CaVO2Se (Amm2)

CaVO2Se was modelled from BaTiO2S (Amm2; itself made from BaTiO3 by substitution) by replacing S by Se, then replacing Ba by Ca, then replacing Ti by V.

VASP relaxed the cell in PBE, with PBE PAW potentials (O, Ca_sv, V_sv, Se), a 520 eV cutoff, Gaussian smearing of 0.1 eV. A copy was also relaxed with the machine-learned potential CHGNet 0.3.0.

Computing times, on virtual CPUs of a shared server
Method | k-points | One run
PBE (VASP) | 8×10×10 | 3.9 min on 2 CPUs
CHGNet 0.3.0 | n/a | under 1 s on 1 CPU
One run is the wall time to compute the 5-atom cell from scratch, at fixed geometry with those k-points, plus any analysis of its bands, orbitals and charges, which differs between methods.

A machine-learned potential finds that this structure, once disturbed, distorts and gains at least 207 meV per atom. The density of states is a broadened average over interpolated bands, and can be 20% or more from the value at the Fermi level itself. Bulk CaVO2Se was computed with parallel spins. At its relaxed geometry under PBE, the lower of two antiparallel starts ends within 15 meV per magnetic atom, so the true order is left open.

{"space_group": "Amm2 (No. 38)", "abc_angstrom": [5.081, 5.593, 5.609], "angles": [90, 90, 90], "sites": [["O", "4e", 0.5, 0.2574, 0.2476], ["Se", "2a", 0, 0, 0.4674], ["V", "2b", 0.5, 0, 0.5476], ["Ca", "2a", 0, 0, 0.9696]]}

At 0 K, CHGNet 0.3.0 finds it unstable, with imaginary vibration at the zone centre (down to 331i cm⁻¹).

Formation energy (eV/atom): PBE gives −1.949
Spin moment per atom (μB): PBE gives 0.20
Volume per atom (Å³): PBE gives 15.94, CHGNet 0.3.0 gives 16.38
Density of states at E_F (states/eV per atom): PBE gives 0.29

It has no band gap in PBE, and the states at the Fermi level are mainly V d.